Relaxed structures: SnPt2O6

Sheets with different numbers of layers were taken from layered SnPt2O6, stacked as in the bulk. Each sheet stands free in vacuum, and its atoms and in-plane lattice relaxed.

SnPt2O6 (C2/m), relaxed in rVV10 (our DFT code):
{"group": "C2/m", "cell": {"a": 12.498, "b": 3.219, "c": 5.659, "beta": 91.12}, "sites": [["O", "4i", 0.0072, 0.5, 0.2464], ["O", "4i", 0.1672, 0, 0.1089], ["O", "4i", 0.1722, 0, 0.5709], ["Pt", "4i", 0.1669, 0.5, 0.3375], ["Sn", "2a", 0, 0, 0]]}

SnPt2O6 (C2/m), relaxed in r2SCAN+D3(BJ) (our DFT code):
{"group": "C2/m", "cell": {"a": 12.386, "b": 3.149, "c": 5.601, "beta": 92.53}, "sites": [["O", "4i", 0.0076, 0.5, 0.2432], ["O", "4i", 0.1652, 0, 0.1097], ["O", "4i", 0.1732, 0, 0.5687], ["Pt", "4i", 0.1669, 0.5, 0.3374], ["Sn", "2a", 0, 0, 0]]}

SnPt2O6 (C2/m), relaxed in r2SCAN+D3(BJ)-ATM (our DFT code):
{"group": "C2/m", "cell": {"a": 12.439, "b": 3.15, "c": 5.63, "beta": 93.01}, "sites": [["O", "4i", 0.008, 0.5, 0.2423], ["O", "4i", 0.1648, 0, 0.1106], ["O", "4i", 0.1736, 0, 0.5675], ["Pt", "4i", 0.1669, 0.5, 0.3373], ["Sn", "2a", 0, 0, 0]]}

A sheet of SnPt2O6 (C2/m), 1 layer, relaxed in HSE06+D3 (VASP):
9
Lattice="8.2487 -0.0012 0 -0.5915 3.0686 0 0 0 14.9656" pbc="T T F"
O 3.538 0.682 6.547
O 0.638 1.714 6.504
O 5.824 2.714 6.535
Sn 0 0 7.483
Pt 5.285 1.019 7.49
Pt 2.372 2.049 7.476
O 1.833 0.353 8.43
O 4.119 2.385 8.418
O 7.019 1.353 8.462

A sheet of SnPt2O6 (C2/m), 1 layer, relaxed in rVV10 (our DFT code):
9
Lattice="8.4513 -0.0021 0 -0.6064 3.1457 0 0 0 14.9656" pbc="T T F"
O 3.626 0.699 6.523
O 0.662 1.759 6.474
O 5.959 2.78 6.506
Sn 0 0 7.483
Pt 5.416 1.044 7.49
Pt 2.428 2.099 7.476
O 4.219 2.445 8.443
O 1.886 0.364 8.46
O 7.183 1.385 8.491

A sheet of SnPt2O6 (C2/m), 1 layer, relaxed in r2SCAN+D3(BJ) (our DFT code):
9
Lattice="8.2764 -0.0026 0 -0.5941 3.0816 0 0 0 14.9656" pbc="T T F"
O 3.551 0.685 6.537
O 0.637 1.721 6.493
O 5.844 2.725 6.526
Sn 0 0 7.483
Pt 5.304 1.022 7.491
Pt 2.378 2.057 7.474
O 1.839 0.354 8.439
O 4.131 2.394 8.428
O 7.045 1.358 8.472

A sheet of SnPt2O6 (C2/m), 1 layer, relaxed in r2SCAN+D3(BJ)-ATM (our DFT code):
9
Lattice="8.2764 -0.0026 0 -0.5941 3.0817 0 0 0 14.9656" pbc="T T F"
O 3.551 0.685 6.537
O 0.637 1.721 6.494
O 5.844 2.725 6.527
Sn 0 0 7.483
Pt 5.304 1.022 7.491
Pt 2.378 2.057 7.474
O 1.839 0.354 8.439
O 4.131 2.394 8.428
O 7.046 1.358 8.472

A sheet of SnPt2O6 (C2/m), 2 layers, relaxed in HSE06+D3 (VASP):
18
Lattice="8.2579 -0.0006 0 -0.592 3.0709 0 0 0 19.2008" pbc="T T F"
O 0.639 1.716 6.415
O 5.829 2.716 6.447
O 3.543 0.683 6.456
Sn 0.001 0 7.399
Pt 5.29 1.02 7.399
Pt 2.374 2.05 7.381
O 1.838 0.354 8.33
O 4.121 2.387 8.326
O 7.025 1.354 8.359
O 5.319 1.025 10.842
O 2.248 2.026 10.871
O 7.632 3.064 10.875
Pt 1.712 0.33 11.82
Pt 7.055 1.36 11.802
Sn 4.085 2.38 11.802
O 0.544 1.697 12.745
O 3.448 0.665 12.785
O 5.924 2.734 12.754

A sheet of SnPt2O6 (C2/m), 2 layers, relaxed in rVV10 (our DFT code):
18
Lattice="8.4739 -0.0011 0 -0.6077 3.1522 0 0 0 19.2008" pbc="T T F"
O 3.642 0.702 6.501
O 0.666 1.763 6.461
O 5.976 2.787 6.491
Pt 2.439 2.105 7.448
Sn 0.006 0.001 7.477
Pt 5.433 1.047 7.47
O 1.903 0.367 8.425
O 4.228 2.45 8.421
O 7.203 1.389 8.455
O 5.464 1.053 10.746
O 2.29 2.076 10.776
O 7.831 3.144 10.779
Pt 7.234 1.395 11.731
Sn 4.187 2.442 11.724
Pt 1.755 0.338 11.753
O 3.527 0.68 12.74
O 0.551 1.741 12.7
O 6.084 2.808 12.709

A sheet of SnPt2O6 (C2/m), 2 layers, relaxed in r2SCAN+D3(BJ) (our DFT code):
18
Lattice="8.2937 -0.0018 0 -0.595 3.0865 0 0 0 19.2008" pbc="T T F"
O 3.558 0.686 6.509
O 0.634 1.723 6.473
O 5.852 2.729 6.505
Pt 2.381 2.06 7.441
Sn -0.001 0 7.469
Pt 5.312 1.024 7.464
O 1.847 0.356 8.4
O 7.055 1.36 8.432
O 4.133 2.397 8.399
O 5.343 1.03 10.768
O 2.257 2.036 10.801
O 7.67 3.079 10.802
Pt 7.086 1.366 11.736
Sn 4.105 2.392 11.732
Pt 1.723 0.332 11.76
O 3.47 0.669 12.728
O 0.546 1.706 12.692
O 5.951 2.748 12.696

A sheet of SnPt2O6 (C2/m), 2 layers, relaxed in r2SCAN+D3(BJ)-ATM (our DFT code):
18
Lattice="8.2959 -0.0017 0 -0.5951 3.0872 0 0 0 19.2008" pbc="T T F"
O 3.556 0.685 6.5
O 0.631 1.723 6.464
O 5.85 2.729 6.496
Pt 2.378 2.059 7.432
Pt 5.31 1.024 7.455
Sn 7.697 3.085 7.459
O 1.844 0.356 8.391
O 7.053 1.36 8.423
O 4.131 2.397 8.389
O 5.348 1.031 10.778
O 2.261 2.037 10.81
O 7.675 3.081 10.812
Pt 7.091 1.367 11.746
Sn 4.109 2.393 11.742
Pt 1.727 0.333 11.769
O 3.474 0.67 12.737
O 0.549 1.707 12.7
O 5.956 2.749 12.705
